Relaxed structures: TiS2

In TiS2, one S atom in 18 was replaced by Se, Br or Sb. All runs used one cell of 27 atoms, in which the atoms and the lattice relaxed.

TiS2 (P-3m1), relaxed in HSE06+D3(BJ) (VASP):
{"group": "P-3m1", "cell": {"a": 3.356, "c": 5.515}, "sites": [["S", "2d", "1/3", "2/3", 0.2539], ["Ti", "1a", 0, 0, 0]]}

Se substituting for S in TiS2 (P-3m1), 1 in 18, relaxed in r2SCAN+D3(BJ) (our DFT code):
{"group": "R3m", "cell": {"a": 10.232, "c": 17.171}, "sites": [["S", "3a", 0, 0, 0.0298], ["S", "3a", 0, 0, 0.3629], ["S", "9b", 0.1107, 0.2214, 0.5261], ["S", "9b", 0.1107, 0.2214, 0.8594], ["S", "9b", 0.111, 0.5555, 0.8601], ["S", "18c", 0.0002, 0.3326, 0.0297], ["Se", "3a", 0, 0, 0.6871], ["Ti", "9b", 0.2208, 0.4416, 0.4459], ["Ti", "9b", 0.2216, 0.1108, 0.1117], ["Ti", "9b", 0.2219, 0.4438, 0.1107]]}

Se substituting for S in TiS2 (P-3m1), 1 in 18, relaxed in rVV10 (our DFT code):
{"group": "R3m", "cell": {"a": 10.34, "c": 17.267}, "sites": [["S", "3a", 0, 0, 0.0291], ["S", "3a", 0, 0, 0.3621], ["S", "9b", 0.1106, 0.2211, 0.5267], ["S", "9b", 0.1107, 0.2214, 0.8602], ["S", "9b", 0.111, 0.5555, 0.8608], ["S", "18c", 0.0009, 0.3342, 0.6957], ["Se", "3a", 0, 0, 0.6859], ["Ti", "9b", 0.2206, 0.4412, 0.4465], ["Ti", "9b", 0.2213, 0.1107, 0.1117], ["Ti", "9b", 0.2218, 0.4436, 0.1103]]}

Se substituting for S in TiS2 (P-3m1), 1 in 18, relaxed in HSE06+D3(BJ) (VASP):
{"group": "R3m", "cell": {"a": 10.095, "c": 16.615}, "sites": [["S", "3a", 0, 0, 0.3608], ["S", "3a", 0, 0, 0.6938], ["S", "9b", 0.1108, 0.2215, 0.1954], ["S", "9b", 0.1108, 0.2216, 0.8617], ["S", "9b", 0.111, 0.5555, 0.1959], ["S", "18c", 0.0002, 0.3325, 0.3606], ["Se", "3a", 0, 0, 0.018], ["Ti", "9b", 0.221, 0.4421, 0.7793], ["Ti", "9b", 0.2217, 0.1109, 0.445], ["Ti", "9b", 0.2219, 0.4438, 0.444]]}

Se substituting for S in TiS2 (P-3m1), 1 in 18, relaxed in LDA (CP2K):
{"group": "R3m", "cell": {"a": 9.961, "c": 16.453}, "sites": [["S", "3a", 0, 0, 0.3587], ["S", "3a", 0, 0, 0.6919], ["S", "9b", 0.1107, 0.2214, 0.864], ["S", "9b", 0.1108, 0.2216, 0.1972], ["S", "9b", 0.111, 0.5555, 0.1979], ["S", "18c", 0.0003, 0.3327, 0.3586], ["Se", "3a", 0, 0, 0.0159], ["Ti", "9b", 0.2206, 0.4411, 0.7793], ["Ti", "9b", 0.2216, 0.1108, 0.445], ["Ti", "9b", 0.222, 0.444, 0.444]]}

Br substituting for S in TiS2 (P-3m1), 1 in 18, relaxed in r2SCAN+D3(BJ) (our DFT code):
{"group": "R3m", "cell": {"a": 10.239, "c": 17.321}, "sites": [["Br", "3a", 0, 0, 0.6865], ["S", "3a", 0, 0, 0.0307], ["S", "3a", 0, 0, 0.3623], ["S", "9b", 0.1097, 0.2194, 0.5262], ["S", "9b", 0.1099, 0.2198, 0.8579], ["S", "9b", 0.1103, 0.5552, 0.8597], ["S", "18c", 0, 0.3333, 0.3634], ["Ti", "9b", 0.2152, 0.4303, 0.4487], ["Ti", "9b", 0.2206, 0.1103, 0.1128], ["Ti", "9b", 0.2211, 0.4422, 0.1081]]}

Br substituting for S in TiS2 (P-3m1), 1 in 18, relaxed in rVV10 (our DFT code):
{"group": "R3m", "cell": {"a": 10.362, "c": 17.391}, "sites": [["Br", "3a", 0, 0, 0.6856], ["S", "3a", 0, 0, 0.0301], ["S", "3a", 0, 0, 0.3614], ["S", "9b", 0.1095, 0.219, 0.5267], ["S", "9b", 0.1099, 0.2198, 0.8585], ["S", "9b", 0.1103, 0.5551, 0.8604], ["S", "18c", 0.0001, 0.3334, 0.6961], ["Ti", "9b", 0.2147, 0.4294, 0.4493], ["Ti", "9b", 0.2202, 0.1101, 0.1132], ["Ti", "9b", 0.2208, 0.4417, 0.1073]]}

Br substituting for S in TiS2 (P-3m1), 1 in 18, relaxed in LDA (CP2K):
{"group": "R3m", "cell": {"a": 9.986, "c": 16.653}, "sites": [["Br", "3a", 0, 0, 0.0161], ["S", "3a", 0, 0, 0.3601], ["S", "3a", 0, 0, 0.6921], ["S", "9b", 0.1099, 0.2197, 0.1952], ["S", "9b", 0.1103, 0.2206, 0.8631], ["S", "9b", 0.1105, 0.5552, 0.1971], ["S", "18c", 0.0002, 0.334, 0.0262], ["Ti", "9b", 0.2162, 0.4323, 0.7812], ["Ti", "9b", 0.221, 0.1105, 0.4458], ["Ti", "9b", 0.2215, 0.443, 0.4424]]}

Sb substituting for S in TiS2 (P-3m1), 1 in 18, relaxed in r2SCAN+D3(BJ) (our DFT code):
{"group": "R3m", "cell": {"a": 10.222, "c": 17.101}, "sites": [["S", "3a", 0, 0, 0.0296], ["S", "3a", 0, 0, 0.3614], ["S", "9b", 0.1075, 0.215, 0.528], ["S", "9b", 0.11, 0.555, 0.8607], ["S", "9b", 0.1107, 0.2215, 0.8603], ["S", "18c", 0.001, 0.3361, 0.363], ["Sb", "3a", 0, 0, 0.6692], ["Ti", "9b", 0.2175, 0.435, 0.4507], ["Ti", "9b", 0.2199, 0.1099, 0.1126], ["Ti", "9b", 0.2214, 0.4428, 0.1084]]}

Sb substituting for S in TiS2 (P-3m1), 1 in 18, relaxed in rVV10 (our DFT code):
{"group": "R3m", "cell": {"a": 10.335, "c": 17.336}, "sites": [["S", "3a", 0, 0, 0.3628], ["S", "3a", 0, 0, 0.6942], ["S", "9b", 0.1075, 0.2149, 0.8609], ["S", "9b", 0.1098, 0.5549, 0.194], ["S", "9b", 0.1108, 0.2216, 0.194], ["S", "18c", 0.0016, 0.3369, 0.6962], ["Sb", "3a", 0, 0, 0.0022], ["Ti", "9b", 0.217, 0.4341, 0.7853], ["Ti", "9b", 0.2194, 0.1097, 0.446], ["Ti", "9b", 0.2212, 0.4425, 0.4409]]}

Sb substituting for S in TiS2 (P-3m1), 1 in 18, relaxed in HSE06+D3(BJ) (VASP):
{"group": "R3m", "cell": {"a": 10.03, "c": 16.582}, "sites": [["S", "3a", 0, 0, 0.3598], ["S", "3a", 0, 0, 0.6914], ["S", "9b", 0.1074, 0.2147, 0.8636], ["S", "9b", 0.1098, 0.5549, 0.1965], ["S", "9b", 0.1107, 0.5554, 0.864], ["S", "18c", 0.0014, 0.3368, 0.6933], ["Sb", "3a", 0, 0, 0.0016], ["Ti", "9b", 0.2177, 0.4355, 0.7849], ["Ti", "9b", 0.2204, 0.1102, 0.4452], ["Ti", "9b", 0.2217, 0.4434, 0.4416]]}

Sb substituting for S in TiS2 (P-3m1), 1 in 18, relaxed in LDA (CP2K):
{"group": "R3m", "cell": {"a": 9.962, "c": 16.568}, "sites": [["S", "3a", 0, 0, 0.0261], ["S", "3a", 0, 0, 0.3577], ["S", "9b", 0.1076, 0.2152, 0.5312], ["S", "9b", 0.1099, 0.5549, 0.8642], ["S", "9b", 0.1109, 0.2218, 0.8639], ["S", "18c", 0.0009, 0.3357, 0.3594], ["Sb", "3a", 0, 0, 0.6678], ["Ti", "9b", 0.2173, 0.4345, 0.4506], ["Ti", "9b", 0.2201, 0.11, 0.1126], ["Ti", "9b", 0.2216, 0.4431, 0.1082]]}
